LuCu2Al3 (P6/mmm)

This crystal was built from YCu2Al3 (P6/mmm) by replacing Y by Lu.

The geometry is from PBEsol (our DFT code, 420 eV cutoff) under symmetry constraints. Single-point runs followed with the hybrid HSE06 (our DFT code). Values from the machine-learned potential PET-OMat-S and r2SCAN (VASP) follow a separate relaxation.

Computing times, on virtual CPUs of a shared AMD EPYC server
Method | k-points | One run
PBEsol (our DFT code) | 8×8×9 | 19 s on 1 CPU
r2SCAN+SOC (VASP) | 8×8×9 | not given
rMS-RPBEl (VASP) | 8×8×9 | not given
r2SCAN (VASP) | 8×8×9 | not given
HSE06 (our DFT code) | 7×7×7 | 30 s on 4 CPUs
PET-OMat-S | n/a | under 1 s on 1 CPU
One run is the wall time to compute the 6-atom cell from scratch, at fixed geometry with those k-points, plus any analysis of its bands, orbitals and charges, which differs between methods.

HSE06 tends to make a metal's bands too wide and its moments too large, so a GGA is often nearer to measurement. The density of states is a broadened average over interpolated bands, and can be 20% or more from the value at the Fermi level itself.

Property | Method and value
Formation energy (eV/atom) | PBEsol gives −0.387, PET-OMat-S gives −0.396, r2SCAN gives −0.436
Volume per atom (Å³) | PBEsol gives 15.82, PET-OMat-S gives 16.35, r2SCAN gives 15.96
Bulk modulus (GPa) | PBEsol gives 110, PET-OMat-S gives 98
Density of states at E_F (states/eV per atom) | PBEsol gives 0.27, HSE06 gives 0.20, r2SCAN gives 0.24
Shear modulus (GPa) | PBEsol gives 77, PET-OMat-S gives 67
Debye temperature from elasticity (K) | PBEsol gives 446, PET-OMat-S gives 417
Highest phonon at Γ (cm⁻¹) | PBEsol gives 497, PET-OMat-S gives 464

It has no band gap in PBEsol. It has none in HSE06 either.

At 0 K, PBEsol finds no imaginary vibration at the zone centre.

{"space_group": "P6/mmm (No. 191)", "abc_angstrom": [5.238, 5.238, 3.994], "angles": [90, 90, 120], "sites": [["Al", "3g", 0, 0.5, 0.5], ["Cu", "2c", 0.3333, 0.6667, 0], ["Lu", "1a", 0, 0, 0]]}